Relaxed structures: SrLaCu2Sb2

In SrLaCu2Sb2, one La atom in 4 was replaced by K, Ca or Nd. All runs used one cell of 24 atoms, in which the atoms and the lattice relaxed.

SrLaCu2Sb2 (P-3m1), relaxed in r2SCAN+SOC:
{"group": "P-3m1", "cell": {"a": 4.446, "c": 8.931}, "sites": [["Cu", "2d", "1/3", "2/3", 0.278], ["La", "1b", 0, 0, 0.5], ["Sb", "2d", "1/3", "2/3", 0.7477], ["Sr", "1a", 0, 0, 0]]}

SrLaCu2Sb2 (P-3m1), relaxed in HSE06:
{"group": "P-3m1", "cell": {"a": 4.481, "c": 8.83}, "sites": [["Cu", "2d", "1/3", "2/3", 0.276], ["La", "1b", 0, 0, 0.5], ["Sb", "2d", "1/3", "2/3", 0.7451], ["Sr", "1a", 0, 0, 0]]}

SrLaCu2Sb2 (P-3m1), relaxed in HSE12:
{"group": "P-3m1", "cell": {"a": 4.482, "c": 8.819}, "sites": [["Cu", "2d", "1/3", "2/3", 0.2754], ["La", "1b", 0, 0, 0.5], ["Sb", "2d", "1/3", "2/3", 0.745], ["Sr", "1a", 0, 0, 0]]}

K substituting for La in SrLaCu2Sb2 (P-3m1), 1 in 4, relaxed in r2SCAN:
{"group": "P-3m1", "cell": {"a": 8.953, "c": 8.887}, "sites": [["Cu", "2d", "1/3", "2/3", 0.2693], ["Cu", "6i", 0.1667, 0.3334, 0.7357], ["K", "1b", 0, 0, 0.5], ["La", "3f", 0, 0.5, 0.5], ["Sb", "2d", "1/3", "2/3", 0.7407], ["Sb", "6i", 0.1676, 0.3351, 0.2507], ["Sr", "1a", 0, 0, 0], ["Sr", "3e", 0, 0.5, 0]]}

K substituting for La in SrLaCu2Sb2 (P-3m1), 1 in 4, relaxed in PBEsol:
{"group": "P-3m1", "cell": {"a": 8.878, "c": 8.704}, "sites": [["Cu", "2d", "1/3", "2/3", 0.73], ["Cu", "6i", 0.1669, 0.3337, 0.2651], ["K", "1b", 0, 0, 0.5], ["La", "3f", 0, 0.5, 0.5], ["Sb", "2d", "1/3", "2/3", 0.2597], ["Sb", "6i", 0.1675, 0.335, 0.7482], ["Sr", "1a", 0, 0, 0], ["Sr", "3e", 0, 0.5, 0]]}

K substituting for La in SrLaCu2Sb2 (P-3m1), 1 in 4, relaxed in r2SCAN+SOC:
{"group": "P-3m1", "cell": {"a": 8.949, "c": 8.891}, "sites": [["Cu", "2d", "1/3", "2/3", 0.2714], ["Cu", "6i", 0.1667, 0.3333, 0.7361], ["K", "1b", 0, 0, 0.5], ["La", "3f", 0, 0.5, 0.5], ["Sb", "2d", "1/3", "2/3", 0.7408], ["Sb", "6i", 0.1675, 0.3351, 0.2505], ["Sr", "1a", 0, 0, 0], ["Sr", "3e", 0, 0.5, 0]]}

K substituting for La in SrLaCu2Sb2 (P-3m1), 1 in 4, relaxed in HSE06:
{"group": "P-3m1", "cell": {"a": 9.032, "c": 8.781}, "sites": [["Cu", "2d", "1/3", "2/3", 0.7339], ["Cu", "6i", 0.1662, 0.3325, 0.2645], ["K", "1b", 0, 0, 0.5], ["La", "3f", 0, 0.5, 0.5], ["Sb", "2d", "1/3", "2/3", 0.2616], ["Sb", "6i", 0.1681, 0.3361, 0.748], ["Sr", "1a", 0, 0, 0], ["Sr", "3e", 0, 0.5, 0]]}

K substituting for La in SrLaCu2Sb2 (P-3m1), 1 in 4, relaxed in HSE12:
{"group": "P-3m1", "cell": {"a": 9.037, "c": 8.766}, "sites": [["Cu", "2d", "1/3", "2/3", 0.7343], ["Cu", "6i", 0.1661, 0.3322, 0.2642], ["K", "1b", 0, 0, 0.5], ["La", "3f", 0, 0.5, 0.5], ["Sb", "2d", "1/3", "2/3", 0.2614], ["Sb", "6i", 0.1681, 0.3362, 0.748], ["Sr", "1a", 0, 0, 0], ["Sr", "3e", 0, 0.5, 0]]}

Ca substituting for La in SrLaCu2Sb2 (P-3m1), 1 in 4, relaxed in r2SCAN:
{"group": "P-3m1", "cell": {"a": 8.903, "c": 8.861}, "sites": [["Ca", "1b", 0, 0, 0.5], ["Cu", "2d", "1/3", "2/3", 0.7219], ["Cu", "6i", 0.1665, 0.3331, 0.274], ["La", "3f", 0, 0.5, 0.5], ["Sb", "2d", "1/3", "2/3", 0.2532], ["Sb", "6i", 0.1658, 0.3316, 0.7449], ["Sr", "1a", 0, 0, 0], ["Sr", "3e", 0, 0.5, 0]]}

Ca substituting for La in SrLaCu2Sb2 (P-3m1), 1 in 4, relaxed in PBEsol:
{"group": "P-3m1", "cell": {"a": 8.832, "c": 8.68}, "sites": [["Ca", "1b", 0, 0, 0.5], ["Cu", "2d", "1/3", "2/3", 0.2789], ["Cu", "6i", 0.1665, 0.3331, 0.7245], ["La", "3f", 0, 0.5, 0.5], ["Sb", "2d", "1/3", "2/3", 0.746], ["Sb", "6i", 0.1659, 0.3318, 0.2558], ["Sr", "1a", 0, 0, 0], ["Sr", "3e", 0, 0.5, 0]]}

Ca substituting for La in SrLaCu2Sb2 (P-3m1), 1 in 4, relaxed in r2SCAN+SOC:
{"group": "P-3m1", "cell": {"a": 8.901, "c": 8.861}, "sites": [["Ca", "1b", 0, 0, 0.5], ["Cu", "2d", "1/3", "2/3", 0.279], ["Cu", "6i", 0.1665, 0.333, 0.726], ["La", "3f", 0, 0.5, 0.5], ["Sb", "2d", "1/3", "2/3", 0.7469], ["Sb", "6i", 0.1658, 0.3317, 0.2549], ["Sr", "1a", 0, 0, 0], ["Sr", "3e", 0, 0.5, 0]]}

Ca substituting for La in SrLaCu2Sb2 (P-3m1), 1 in 4, relaxed in HSE06:
{"group": "P-3m1", "cell": {"a": 8.976, "c": 8.764}, "sites": [["Ca", "1b", 0, 0, 0.5], ["Cu", "2d", "1/3", "2/3", 0.2764], ["Cu", "6i", 0.1663, 0.3325, 0.7266], ["La", "3f", 0, 0.5, 0.5], ["Sb", "2d", "1/3", "2/3", 0.7444], ["Sb", "6i", 0.1661, 0.3322, 0.2565], ["Sr", "1a", 0, 0, 0], ["Sr", "3e", 0, 0.5, 0]]}

Ca substituting for La in SrLaCu2Sb2 (P-3m1), 1 in 4, relaxed in HSE12:
{"group": "P-3m1", "cell": {"a": 8.98, "c": 8.752}, "sites": [["Ca", "1b", 0, 0, 0.5], ["Cu", "2d", "1/3", "2/3", 0.7235], ["Cu", "6i", 0.1662, 0.3324, 0.2727], ["La", "3f", 0, 0.5, 0.5], ["Sb", "2d", "1/3", "2/3", 0.2556], ["Sb", "6i", 0.1661, 0.3322, 0.7435], ["Sr", "1a", 0, 0, 0], ["Sr", "3e", 0, 0.5, 0]]}
